Relaxed structures: Ge2Sb4SeTe7

One point defect at a time was put into Ge2Sb4SeTe7: Sb-on-Ge antisite (site 1 of 2); Se-on-Sb antisite (site 1 of 4); Te vacancy (site 6 of 7). The perfect cell has 28 atoms. Its lattice was held, and the atoms relaxed.

Ge2Sb4SeTe7 (Pm), relaxed in r2SCAN+rVV10:
{"group": "Pm", "cell": {"a": 7.293, "b": 4.212, "c": 14.164, "beta": 100.04}, "sites": [["Ge", "1a", 0.4289, 0, 0.2872], ["Ge", "1b", 0.9321, 0.5, 0.2895], ["Sb", "1a", 0.0016, 0, 0.0095], ["Sb", "1a", 0.5661, 0, 0.7205], ["Sb", "1b", 0.0779, 0.5, 0.7139], ["Sb", "1b", 0.5029, 0.5, 0.004], ["Se", "1b", 0.3684, 0.5, 0.6131], ["Te", "1a", 0.1346, 0, 0.3897], ["Te", "1a", 0.2867, 0, 0.8646], ["Te", "1a", 0.7107, 0, 0.1319], ["Te", "1a", 0.8633, 0, 0.5944], ["Te", "1b", 0.2122, 0.5, 0.1323], ["Te", "1b", 0.6275, 0.5, 0.3879], ["Te", "1b", 0.7871, 0.5, 0.8615]]}

Ge2Sb4SeTe7 (Pm), relaxed in rVV10:
{"group": "Pm", "cell": {"a": 7.488, "b": 4.32, "c": 14.149, "beta": 100.33}, "sites": [["Ge", "1a", 0.4303, 0, 0.2948], ["Ge", "1b", 0.9346, 0.5, 0.297], ["Sb", "1a", 0.0012, 0, 0.008], ["Sb", "1a", 0.5633, 0, 0.7133], ["Sb", "1b", 0.077, 0.5, 0.7083], ["Sb", "1b", 0.5027, 0.5, 0.0034], ["Se", "1b", 0.3654, 0.5, 0.6039], ["Te", "1a", 0.1381, 0, 0.3999], ["Te", "1a", 0.2867, 0, 0.8626], ["Te", "1a", 0.7116, 0, 0.1327], ["Te", "1a", 0.8612, 0, 0.5879], ["Te", "1b", 0.2121, 0.5, 0.1325], ["Te", "1b", 0.6299, 0.5, 0.3975], ["Te", "1b", 0.7858, 0.5, 0.8582]]}

A neutral Sb-on-Ge antisite (site 1 of 2) in Ge2Sb4SeTe7 (Pm), 28-atom cell, relaxed in r2SCAN+rVV10:
28
Lattice="0 8.4232 0 7.2933 -4.2116 -0.0102 -4.844 0 -13.9407" pbc="T T T"
Sb 2.454 0 -13.812
Te -0.019 0 -12.063
Te 0.013 4.212 -12.096
Te -3.612 2.079 -12.002
Te -3.612 6.344 -12.002
Sb 1.198 -2.113 -10.041
Sb 1.198 2.113 -10.041
Sb -2.349 4.212 -10.02
Sb -2.348 0 -9.901
Se -1.183 2.126 -8.556
Se -1.183 6.297 -8.556
Te 2.438 0 -8.34
Te 2.413 4.212 -8.316
Te 3.639 -2.041 -5.468
Te 0.044 0 -5.495
Te 3.639 2.041 -5.468
Te -0.027 4.212 -5.431
Ge 4.875 0 -3.98
Ge 1.198 2.113 -4.032
Ge 1.198 6.31 -4.032
Sb 4.862 4.212 -3.949
Te 2.43 0 -1.887
Te 6.117 -2.057 -1.817
Te 6.117 2.057 -1.817
Te 2.371 4.212 -1.836
Sb 3.633 -2.106 -0.149
Sb -0.002 0 -0.115
Sb 3.633 2.106 -0.149

A neutral Sb-on-Ge antisite (site 1 of 2) in Ge2Sb4SeTe7 (Pm), 28-atom cell, relaxed in rVV10:
28
Lattice="0 8.6393 0 7.4879 -4.3196 -0.0109 -4.9718 0 -13.913" pbc="T T T"
Sb 2.524 0 -13.783
Te -0.014 0 -12.016
Te 0.011 4.32 -12.043
Te -3.707 2.137 -11.939
Te -3.707 6.502 -11.939
Sb 1.218 -2.172 -9.948
Sb 1.218 2.172 -9.948
Sb -2.412 4.32 -9.901
Sb -2.41 0 -9.78
Se -1.208 2.178 -8.419
Se -1.208 6.461 -8.419
Te 2.506 0 -8.236
Te 2.483 4.32 -8.209
Te 3.742 -2.101 -5.578
Te 0.036 0 -5.609
Te 3.742 2.101 -5.578
Te -0.029 4.32 -5.556
Ge 5.019 0 -4.068
Ge 1.229 2.172 -4.12
Ge 1.229 6.467 -4.12
Sb 5.001 4.32 -4.045
Te 2.483 0 -1.893
Te 6.275 -2.115 -1.822
Te 6.275 2.115 -1.822
Te 2.434 4.32 -1.848
Sb 3.732 -2.159 -0.148
Sb 0.004 0 -0.086
Sb 3.732 2.159 -0.148

A neutral Se-on-Sb antisite (site 1 of 4) in Ge2Sb4SeTe7 (Pm), 28-atom cell, relaxed in r2SCAN+rVV10:
28
Lattice="0 8.4232 0 7.2933 -4.2116 -0.0102 -4.844 0 -13.9407" pbc="T T T"
Sb 2.424 -0.003 -13.722
Te -0.036 4.254 -12.175
Te -3.634 2.054 -12.108
Te -0.086 0.042 -12.016
Te -3.651 6.423 -11.973
Sb 1.276 2.075 -10.239
Sb 1.175 -2.143 -10.059
Sb -2.371 4.174 -10.041
Se -2.348 0.19 -9.036
Se -0.906 5.726 -8.476
Te 2.39 0.044 -8.397
Se -1.366 2.254 -8.414
Te 2.478 4.327 -8.278
Te -0.066 0.011 -5.471
Te 3.656 2.134 -5.462
Te 3.623 -2.076 -5.403
Te -0.01 4.205 -5.394
Ge 1.219 2.067 -4.083
Ge 4.841 0.03 -4.037
Ge 4.855 4.213 -3.959
Ge 1.174 6.363 -4.038
Te 6.083 -2.042 -1.866
Te 2.378 0.038 -1.944
Te 6.056 2.098 -1.868
Te 2.336 4.224 -1.865
Sb 3.644 -2.123 -0.322
Sb 3.627 2.131 -0.171
Sb -0.046 0 -0.146

A neutral Se-on-Sb antisite (site 1 of 4) in Ge2Sb4SeTe7 (Pm), 28-atom cell, relaxed in rVV10:
28
Lattice="0 8.6393 0 7.4879 -4.3196 -0.0109 -4.9718 0 -13.913" pbc="T T T"
Sb 2.489 0 -13.656
Te -0.028 4.35 -12.106
Te -3.736 2.108 -12.02
Te -0.088 0.037 -11.948
Te -3.751 6.588 -11.903
Sb 1.301 2.133 -10.118
Sb 1.188 -2.182 -9.955
Sb -2.432 4.299 -9.949
Se -2.403 0.198 -8.994
Se -1.063 6.087 -8.42
Te 2.468 0.033 -8.275
Se -1.349 2.311 -8.327
Te 2.538 4.403 -8.178
Te -0.068 -0.011 -5.576
Te 3.767 2.165 -5.558
Te 3.734 -2.144 -5.493
Te 0.005 4.293 -5.546
Ge 1.254 2.106 -4.176
Ge 4.996 0.014 -4.129
Ge 1.213 6.505 -4.128
Ge 4.995 4.301 -4.027
Te 6.244 -2.097 -1.866
Te 2.445 0.026 -1.945
Te 6.219 2.142 -1.861
Te 2.398 4.327 -1.864
Sb 3.746 -2.185 -0.305
Sb 3.72 2.182 -0.158
Sb -0.042 -0.001 -0.133

A neutral Te vacancy (site 6 of 7) in Ge2Sb4SeTe7 (Pm), 28-atom cell, relaxed in r2SCAN+rVV10:
27
Lattice="0 8.4232 0 7.2933 -4.2116 -0.0102 -4.844 0 -13.9407" pbc="T T T"
Sb -1.534 2.222 -13.297
Te -3.615 6.248 -12.107
Te -0.007 0.031 -12.007
Te 0.072 4.235 -12.048
Sb -2.4 3.799 -10.545
Sb -2.238 -0.011 -9.961
Sb 1.273 2.067 -9.93
Sb 1.186 -2.064 -9.685
Se -1.157 2.087 -8.613
Se -1.186 6.42 -8.547
Te 2.552 0.015 -8.284
Te 2.421 4.182 -8.169
Te 3.615 -2.11 -5.444
Te -0.024 -0.013 -5.437
Te 3.642 2.105 -5.435
Te -0.055 4.234 -5.423
Ge 4.839 -0.029 -4.078
Ge 1.162 2.101 -4.067
Ge 4.876 4.248 -4.059
Ge 1.182 6.33 -3.909
Te 6.042 -2.088 -1.985
Te 2.497 0.072 -1.884
Te 5.971 2.106 -1.784
Te 2.461 4.184 -1.832
Sb 0.055 0.006 -0.391
Sb 3.587 -2.07 -0.198
Sb 0.054 4.279 -0.249

A neutral Te vacancy (site 6 of 7) in Ge2Sb4SeTe7 (Pm), 28-atom cell, relaxed in rVV10:
27
Lattice="0 8.6393 0 7.4879 -4.3196 -0.0109 -4.9718 0 -13.913" pbc="T T T"
Sb -1.613 2.27 -13.39
Te -0.007 0.035 -11.991
Te 0.037 4.317 -12.012
Te -3.713 6.427 -12.002
Sb -2.502 3.929 -10.383
Sb 1.272 2.128 -9.872
Sb -2.322 -0.013 -9.846
Sb 1.183 -2.128 -9.695
Se -1.207 2.145 -8.469
Se -1.216 6.546 -8.44
Te 2.612 -0.016 -8.243
Te 2.509 4.3 -8.135
Te 3.734 -2.159 -5.528
Te -0.005 0.008 -5.54
Te 3.765 2.16 -5.549
Te -0.036 4.341 -5.534
Ge 4.996 -0.014 -4.154
Ge 1.233 2.165 -4.13
Ge 5.026 4.352 -4.13
Ge 1.205 6.503 -4.008
Te 6.222 -2.147 -1.934
Te 2.553 0.071 -1.845
Te 6.154 2.158 -1.779
Te 2.526 4.294 -1.81
Sb 0.054 -0.004 -0.323
Sb 0.053 4.392 -0.183
Sb 3.715 -2.125 -0.117
